Relaxed structures: BaZrPd2Sb2

Biaxial strain was applied to BaZrPd2Sb2 in the (0001) plane. Positive strain is tensile. Indices refer to the conventional cell of the ordered crystal (P-3m1). The atoms and the rest of the lattice relaxed, so that the only stress is the imposed one.

BaZrPd2Sb2 (P-3m1), relaxed in PBEsol (VASP):
{"group": "P-3m1", "cell": {"a": 4.551, "c": 8.034}, "sites": [["Ba", "1a", 0, 0, 0], ["Pd", "2d", "1/3", "2/3", 0.3595], ["Sb", "2d", "1/3", "2/3", 0.7209], ["Zr", "1b", 0, 0, 0.5]]}

BaZrPd2Sb2 (P-3m1), relaxed in MS-PBEl (VASP):
{"group": "P-3m1", "cell": {"a": 4.572, "c": 8.22}, "sites": [["Ba", "1a", 0, 0, 0], ["Pd", "2d", "1/3", "2/3", 0.3586], ["Sb", "2d", "1/3", "2/3", 0.7165], ["Zr", "1b", 0, 0, 0.5]]}

BaZrPd2Sb2 (P-3m1), -3% biaxial strain in the (0001) plane, relaxed in r2SCAN (VASP):
{"group": "P-3m1", "cell": {"a": 4.444, "c": 8.497}, "sites": [["Ba", "1a", 0, 0, 0], ["Pd", "2d", "1/3", "2/3", 0.3539], ["Sb", "2d", "1/3", "2/3", 0.723], ["Zr", "1b", 0, 0, 0.5]]}

BaZrPd2Sb2 (P-3m1), -3% biaxial strain in the (0001) plane, relaxed in PBEsol (VASP):
{"group": "P-3m1", "cell": {"a": 4.415, "c": 8.3}, "sites": [["Ba", "1a", 0, 0, 0], ["Pd", "2d", "1/3", "2/3", 0.3585], ["Sb", "2d", "1/3", "2/3", 0.725], ["Zr", "1b", 0, 0, 0.5]]}

BaZrPd2Sb2 (P-3m1), -3% biaxial strain in the (0001) plane, relaxed in MS-PBEl (VASP):
{"group": "P-3m1", "cell": {"a": 4.435, "c": 8.489}, "sites": [["Ba", "1a", 0, 0, 0], ["Pd", "2d", "1/3", "2/3", 0.3512], ["Sb", "2d", "1/3", "2/3", 0.7201], ["Zr", "1b", 0, 0, 0.5]]}

BaZrPd2Sb2 (P-3m1), -1.5% biaxial strain in the (0001) plane, relaxed in r2SCAN (VASP):
{"group": "P-3m1", "cell": {"a": 4.512, "c": 8.358}, "sites": [["Ba", "1a", 0, 0, 0], ["Pd", "2d", "1/3", "2/3", 0.3584], ["Sb", "2d", "1/3", "2/3", 0.7214], ["Zr", "1b", 0, 0, 0.5]]}

BaZrPd2Sb2 (P-3m1), -1.5% biaxial strain in the (0001) plane, relaxed in PBEsol (VASP):
{"group": "P-3m1", "cell": {"a": 4.483, "c": 8.159}, "sites": [["Ba", "1a", 0, 0, 0], ["Pd", "2d", "1/3", "2/3", 0.3593], ["Sb", "2d", "1/3", "2/3", 0.7229], ["Zr", "1b", 0, 0, 0.5]]}

BaZrPd2Sb2 (P-3m1), -1.5% biaxial strain in the (0001) plane, relaxed in MS-PBEl (VASP):
{"group": "P-3m1", "cell": {"a": 4.503, "c": 8.342}, "sites": [["Ba", "1a", 0, 0, 0], ["Pd", "2d", "1/3", "2/3", 0.356], ["Sb", "2d", "1/3", "2/3", 0.7183], ["Zr", "1b", 0, 0, 0.5]]}

BaZrPd2Sb2 (P-3m1), +1.5% biaxial strain in the (0001) plane, relaxed in r2SCAN (VASP):
{"group": "P-3m1", "cell": {"a": 4.65, "c": 8.131}, "sites": [["Ba", "1a", 0, 0, 0], ["Pd", "2d", "1/3", "2/3", 0.3624], ["Sb", "2d", "1/3", "2/3", 0.7185], ["Zr", "1b", 0, 0, 0.5]]}

BaZrPd2Sb2 (P-3m1), +1.5% biaxial strain in the (0001) plane, relaxed in PBEsol (VASP):
{"group": "P-3m1", "cell": {"a": 4.62, "c": 7.905}, "sites": [["Ba", "1a", 0, 0, 0], ["Pd", "2d", "1/3", "2/3", 0.3579], ["Sb", "2d", "1/3", "2/3", 0.7184], ["Zr", "1b", 0, 0, 0.5]]}

BaZrPd2Sb2 (P-3m1), +1.5% biaxial strain in the (0001) plane, relaxed in MS-PBEl (VASP):
{"group": "P-3m1", "cell": {"a": 4.641, "c": 8.106}, "sites": [["Ba", "1a", 0, 0, 0], ["Pd", "2d", "1/3", "2/3", 0.3592], ["Sb", "2d", "1/3", "2/3", 0.7144], ["Zr", "1b", 0, 0, 0.5]]}

BaZrPd2Sb2 (P-3m1), +3% biaxial strain in the (0001) plane, relaxed in r2SCAN (VASP):
{"group": "P-3m1", "cell": {"a": 4.719, "c": 8.024}, "sites": [["Ba", "1a", 0, 0, 0], ["Pd", "2d", "1/3", "2/3", 0.3619], ["Sb", "2d", "1/3", "2/3", 0.7165], ["Zr", "1b", 0, 0, 0.5]]}

BaZrPd2Sb2 (P-3m1), +3% biaxial strain in the (0001) plane, relaxed in PBEsol (VASP):
{"group": "P-3m1", "cell": {"a": 4.688, "c": 7.753}, "sites": [["Ba", "1a", 0, 0, 0], ["Pd", "2d", "1/3", "2/3", 0.3532], ["Sb", "2d", "1/3", "2/3", 0.7146], ["Zr", "1b", 0, 0, 0.5]]}

BaZrPd2Sb2 (P-3m1), +3% biaxial strain in the (0001) plane, relaxed in MS-PBEl (VASP):
{"group": "P-3m1", "cell": {"a": 4.709, "c": 7.975}, "sites": [["Ba", "1a", 0, 0, 0], ["Pd", "2d", "1/3", "2/3", 0.357], ["Sb", "2d", "1/3", "2/3", 0.7113], ["Zr", "1b", 0, 0, 0.5]]}

BaZrPd2Sb2 (P-3m1), +3% biaxial strain in the (0001) plane, other dimensions held, relaxed in r2SCAN (VASP):
{"group": "P-3m1", "cell": {"a": 4.719, "c": 8.237}, "sites": [["Ba", "1a", 0, 0, 0], ["Pd", "2d", "1/3", "2/3", 0.3673], ["Sb", "2d", "1/3", "2/3", 0.7153], ["Zr", "1b", 0, 0, 0.5]]}

BaZrPd2Sb2 (P-3m1), +3% biaxial strain in the (0001) plane, other dimensions held, relaxed in PBEsol (VASP):
{"group": "P-3m1", "cell": {"a": 4.688, "c": 8.034}, "sites": [["Ba", "1a", 0, 0, 0], ["Pd", "2d", "1/3", "2/3", 0.3626], ["Sb", "2d", "1/3", "2/3", 0.7145], ["Zr", "1b", 0, 0, 0.5]]}

BaZrPd2Sb2 (P-3m1), +3% biaxial strain in the (0001) plane, other dimensions held, relaxed in MS-PBEl (VASP):
{"group": "P-3m1", "cell": {"a": 4.709, "c": 8.22}, "sites": [["Ba", "1a", 0, 0, 0], ["Pd", "2d", "1/3", "2/3", 0.3636], ["Sb", "2d", "1/3", "2/3", 0.7107], ["Zr", "1b", 0, 0, 0.5]]}
